Relaxed structures: HfTiW2Mo2

Biaxial strain was applied to HfTiW2Mo2 in the (001) plane. Positive strain is tensile. The atoms and the rest of the lattice relaxed, so that the only stress is the imposed one.

HfTiW2Mo2 (Imm2), -2% biaxial strain in the (001) plane, relaxed in PBEsol (Quantum ESPRESSO):
{"group": "Imm2", "cell": {"a": 5.123, "b": 5.191, "c": 7.611}, "sites": [["Hf", "2a", 0, 0, 0.9996], ["Mo", "4c", 0.2494, 0, 0.3748], ["Ti", "2b", 0, 0.5, 0.2499], ["W", "4d", 0, 0.2494, 0.6254]]}

HfTiW2Mo2 (Imm2), -1% biaxial strain in the (001) plane, relaxed in PBEsol (Quantum ESPRESSO):
{"group": "Imm2", "cell": {"a": 5.176, "b": 5.244, "c": 7.525}, "sites": [["Hf", "2a", 0, 0, 0.9997], ["Mo", "4c", 0.2496, 0, 0.375], ["Ti", "2b", 0, 0.5, 0.2499], ["W", "4d", 0, 0.2496, 0.6252]]}

HfTiW2Mo2 (Imm2), +1% biaxial strain in the (001) plane, relaxed in PBEsol (Quantum ESPRESSO):
{"group": "Imm2", "cell": {"a": 5.28, "b": 5.35, "c": 7.36}, "sites": [["Hf", "2a", 0, 0, 0], ["Mo", "4c", 0.2499, 0.5, 0.1247], ["Ti", "2b", 0, 0.5, 0.7501], ["W", "4d", 0, 0.25, 0.3753]]}

HfTiW2Mo2 (Imm2), +2% biaxial strain in the (001) plane, relaxed in PBEsol (Quantum ESPRESSO):
{"group": "Imm2", "cell": {"a": 5.333, "b": 5.403, "c": 7.278}, "sites": [["Hf", "2a", 0, 0, 0.9999], ["Mo", "4c", 0.2496, 0.5, 0.1245], ["Ti", "2b", 0, 0.5, 0.7501], ["W", "4d", 0, 0.2503, 0.3756]]}

HfTiW2Mo2 (Imm2), +2% biaxial strain in the (001) plane, other dimensions held, relaxed in PBEsol (Quantum ESPRESSO):
{"group": "Imm2", "cell": {"a": 5.333, "b": 5.403, "c": 7.442}, "sites": [["Hf", "2a", 0, 0, 0], ["Mo", "4c", 0.2499, 0.5, 0.1247], ["Ti", "2b", 0, 0.5, 0.7501], ["W", "4d", 0, 0.25, 0.3753]]}
